Tetragonal InGaAlBAs4 from first principles

InGaAlBAs4 was built from Ga2AlBP4 (I-42m; itself made from GaP by substitution) by replacing 50% of the Ga by In in an ordered pattern, then replacing P by As.

Method
Our DFT code relaxed the cell in r2SCAN, with our DFT code's soft PAW datasets, plane waves to 500 eV, Gaussian smearing of 0.02 eV. That geometry also served for the hybrid HSE06 (our DFT code). A copy was also relaxed with PBEsol (our DFT code).

Computing times, on virtual CPUs of a shared AMD EPYC server
Method | k-points | One run
r2SCAN (our DFT code) | 6×6×6 | 80 s on 1 CPU
PBEsol (our DFT code) | 6×6×6 | 38 s on 1 CPU
SCAN (VASP) | 6×6×6 | not given
PBE0 (VASP) | 4×4×4 | not given
HSE06 (our DFT code) | 4×4×4 | 60 s on 2 CPUs
One run is the wall time to compute the 8-atom cell from scratch, at fixed geometry with those k-points, plus any analysis of its bands, orbitals and charges, which differs between methods.

Structure
The crystal is tetragonal (I-4). Its primitive cell in POSCAR format:
InGaAlBAs4
1.0
-2.7838 2.7838 5.5332
2.7838 -2.7838 5.5332
2.7838 2.7838 -5.5332
B Al As In Ga
1 1 4 1 1
Direct
0 0 0
0.5 0.5 0
0.9002 0.8759 0.5563
0.3196 0.3439 0.4437
0.6561 0.0998 0.9757
0.1241 0.6804 0.0243
0.75 0.25 0.5
0.25 0.75 0.5

Stability
At 0 K, r2SCAN finds no imaginary vibration at the zone centre.

Properties
Band gap (eV): r2SCAN gives 1.30, HSE06 gives 1.62, PBEsol gives 0.88
Formation energy (eV/atom): r2SCAN gives −0.274, PBEsol gives −0.139
Volume per atom (Å³): r2SCAN gives 21.44, PBEsol gives 21.24
Mean static permittivity: r2SCAN gives 13.0
Bulk modulus (GPa): PBEsol gives 78

In r2SCAN the valence edge is mainly As p. PBE0 typically makes a semiconductor's gap 0.5 eV too wide. The hybrid PBE0 in the program VASP disagrees on the band gap, giving 2.25 eV.